Computed properties of BaSrCo4P8 (P4/mmm)

This crystal was built from BaCo2P4 (I4/mmm) by replacing 50% of the Ba by Sr in an ordered pattern.

r2SCAN: meta-GGA DFT (VASP), gave the structure
MACE-MPA-0: machine-learned potential, relaxed for itself
SG4: plane-wave DFT (VASP), relaxed for itself

Computing times, on virtual CPUs of a shared Intel Xeon server
Method | k-points | One run
r2SCAN (VASP) | 6×5×5 | not given
r2SCAN (GPAW) | 6×5×5 | 4.1 min on 8 CPUs
SG4 (VASP) | 6×5×5 | not given
LAK (VASP) | 6×5×5 | not given
MACE-MPA-0 | n/a | under 1 s on 1 CPU
PBEsol+DMFT (w2dynamics) | 6×6×6 | not given
One run is the wall time to compute the 14-atom cell from scratch, at fixed geometry with those k-points, plus any analysis of its bands, orbitals and charges, which differs between methods. DMFT's k-points and times are for primitive cells, which can have fewer atoms, and one run covers its bands and all the iterations of its loop.

The properties listed below are for a state with no moment on Co. The formation energy's elemental references include orthorhombic P. SG4 is a GGA for solids, built on the semiclassical atom's expansion to fourth order. The density of states is a broadened average over interpolated bands, and can be 20% or more from the value at the Fermi level itself.

The crystal is tetragonal (P4/mmm). Its primitive cell in extended XYZ format, in Å:
14
Lattice="0 0 -5.424 0 6.577 0 6.577 0 0" pbc="T T T"
P 1.682 3.288 0
P 4.976 0 -2.712
P 1.601 0 -2.712
P 4.895 3.288 0
P 3.288 1.682 0
P 0 4.976 -2.712
P 0 1.601 -2.712
P 3.288 4.895 0
Co 0 3.288 -4.072
Co 3.288 0 -1.352
Co 3.288 0 -4.072
Co 0 3.288 -1.352
Sr 0 0 0
Ba 3.288 3.288 -2.712

At 0 K, MACE-MPA-0 finds no imaginary vibration at the zone centre. Its r2SCAN energy of mixing from BaCo2P4 and SrCo2P4 in the I4/mmm structure is +5 meV/atom.

Property | r2SCAN | MACE-MPA-0 | SG4
Formation energy (eV/atom) | −0.682 | −0.613 | n/a
Volume per atom (Å³) | 16.76 | 17.13 | 16.38
Bulk modulus (GPa) | n/a | 94 | n/a
Density of states within 0.4 eV of E_F (states/eV per atom) | 0.55 | n/a | 0.57

It has no band gap in r2SCAN, and the states at the Fermi level are mainly Co d. The hybrid HSE06 in the program VASP has no result, as it failed a test of convergence. Dynamical mean-field theory (PBEsol+DMFT in w2dynamics; U = 7.3 eV and J = 0.88 eV on Co d; a static U of 2 eV on P p) describes the paramagnet at 600 K. Such results depend on U and J, and some true Mott insulators stay metals. The paramagnet is a Fermi liquid. It has a mass enhancement of 1.3 and no large unscreened d moment.